SrSc2O4 (Ama2)

SrSc2O4 was derived from SrAl2O4 (Ama2) by replacing Al by Sc.

Method
HSE06: hybrid DFT (VASP), gave the structure
r2SCAN: meta-GGA DFT (VASP), relaxed for itself
SevenNet-l3i5+D3(BJ): machine-learned potential, relaxed for itself
SCAN: meta-GGA DFT (VASP), at the HSE06 geometry

Computing times, on virtual CPUs of a shared Intel Xeon server
Method | k-points | One run
HSE06 (VASP) | 2×3×3 | 12 min on 16 CPUs
r2SCAN (VASP) | 3×6×6 | 4.1 min on 4 CPUs
SCAN (VASP) | 3×6×6 | 9.1 min on 2 CPUs
TASK (VASP) | 3×6×6 | 27 min on 2 CPUs
r2SCANh (VASP) | 2×3×3 | 5.8 min on 16 CPUs
HSE06+BSE (VASP) | 3×5×5 | 23 min on 16 CPUs
SevenNet-l3i5+D3(BJ) | n/a | under 1 s on 1 CPU
One run is the wall time to compute the 14-atom cell from scratch, at fixed geometry with those k-points, plus any analysis of its bands, orbitals and charges, which differs between methods. Semilocal runs correct the energies, forces and stresses of HSE06 (VASP) for a coarse k-mesh, and a single run's time leaves them out. The time of a method with +BSE in its name includes its semilocal bands and screening, but not the run whose gap it borrows.

The HSE06 k-mesh is coarse, which can put its gap about 0.05 eV off.

Properties
Property | HSE06 | r2SCAN | SevenNet-l3i5+D3(BJ) | SCAN
Band gap (eV) | 5.01 | 3.99 | n/a | 3.94
Formation energy (eV/atom) | −3.325 | −3.434 | −3.229 | n/a
Volume per atom (Å³) | 17.37 | 17.09 | 16.92 | n/a
Harmonic-mean electron mass (m_e) | 0.530 | 0.559 | n/a | n/a
Harmonic-mean hole mass (m_e) | 3.86 | 4.62 | n/a | n/a

In HSE06 the gap is indirect. Excitons were added by the Bethe-Salpeter equation (HSE06+BSE, in VASP), on r2SCAN bands moved rigidly to the gap of HSE06. In tests, such excitons' binding energies lay 10 to 90% above those of published calculations. The ions are held still. In a polar crystal their screening weakens the real binding, at times severalfold if it is well under 1 eV. The equation's k-mesh and limited bands can put its refractive index 5% off, or 10% near the absorption edge. HSE06's gap is often 1 to 3 eV too narrow in a wide-gap crystal, and about 1 eV in a thin film, which puts the excitons too low by as much, and an index up to 15% too high. In HSE06+BSE, the lowest direct exciton's binding energy is 0.72 eV and the mean refractive index at 589 nm is 1.88. The binding energy counts from the smallest direct gap, and that exciton is dark or weak.

Stability
At 0 K, SevenNet-l3i5+D3(BJ) finds it unstable, with imaginary vibration at the zone centre (down to 50i cm⁻¹).

Structure
The crystal is orthorhombic (Ama2). Its primitive cell in extended XYZ format, in Å:
14
Lattice="8.8345 0 0 0 4.7824 2.8782 0 -4.7824 2.8782" pbc="T T T"
O 0 0 3.965
O 4.417 0 3.965
O 2.209 -2.05 3.781
O 6.626 2.05 3.781
O 0.565 -1.628 1.063
O 8.27 1.628 1.063
O 3.852 -1.628 1.063
O 4.982 1.628 1.063
Sc 0.423 -1.702 3.044
Sc 8.411 1.702 3.044
Sc 3.994 -1.702 3.044
Sc 4.84 1.702 3.044
Sr 2.209 4.514 2.751
Sr 6.626 -4.514 2.751

Sr has 5 O at 2.44 to 2.78 Å; Sc has 4 O at 1.96 to 1.99 Å.